Computed properties of CdS2O7 (P-1)

CdS2O7 was built from MgS2O7 (P-1) by replacing Mg by Cd.

Method
The geometry is from PBEsol (VASP, 520 eV cutoff) under symmetry constraints. Single-point runs followed with the hybrid HSE06 (VASP) and r2SCAN (VASP). Values from the machine-learned potential PET-OMat-S follow a separate relaxation.

Computing times, on virtual CPUs of a shared AMD EPYC server
Method | k-points | One run
PBEsol (VASP) | 5×3×3 | 2.6 min on 4 CPUs
r2SCAN (VASP) | 5×3×3 | 4.4 min on 8 CPUs
TASK (VASP) | 5×3×3 | 4 min on 4 CPUs
DD-r2SCANH (VASP) | 3×2×2 | 4.3 min on 16 CPUs
HSE06 (VASP) | 3×2×2 | 4.3 min on 16 CPUs
PET-OMat-S | n/a | under 1 s on 1 CPU
One run is the wall time to compute the 20-atom cell from scratch, at fixed geometry with those k-points, plus any analysis of its bands, orbitals and charges, which differs between methods. One run of DD-r2SCANH (VASP) leaves out the run for its permittivity.

The formation energy's elemental references include the S8 molecule.

Structure
The crystal is triclinic, P-1 (No. 2), with a = 5.184 Å, b = 7.134 Å, c = 8.842 Å, α = 91.5°, β = 95.0°, γ = 105.4°. Its sites are O 2i (0.100, 0.787, 0.167), 2i (0.204, 0.300, 0.636), 2i (0.842, 0.150, 0.184), 2i (0.772, 0.477, 0.141), 2i (0.152, 0.537, 0.340), 2i (0.423, 0.194, 0.061), 2i (0.542, 0.262, 0.336); Cd 1a (0, 0, 0), 1h (1/2, 1/2, 1/2); S 2i (0.028, 0.362, 0.735), 2i (0.633, 0.251, 0.185). Cd has 6 O at 2.25 to 2.27 Å; S has 4 O at 1.45 to 1.65 Å.

Stability
At 0 K, PET-OMat-S finds no imaginary vibration in a supercell of 40 atoms.

Properties
Property | Method and value
Band gap (eV) | PBEsol gives 4.23, HSE06 gives 6.26, r2SCAN gives 4.98
Formation energy (eV/atom) | PBEsol gives −1.401
Volume per atom (Å³) | PBEsol gives 15.68, PET-OMat-S gives 16.41
Bulk modulus (GPa) | PET-OMat-S gives 26
Harmonic-mean electron mass (m_e) | PBEsol gives 0.605

In PBEsol the gap is indirect; the valence edge is mainly O p. The hybrid DD-r2SCANH in the program VASP disagrees on the band gap, giving 9.07 eV.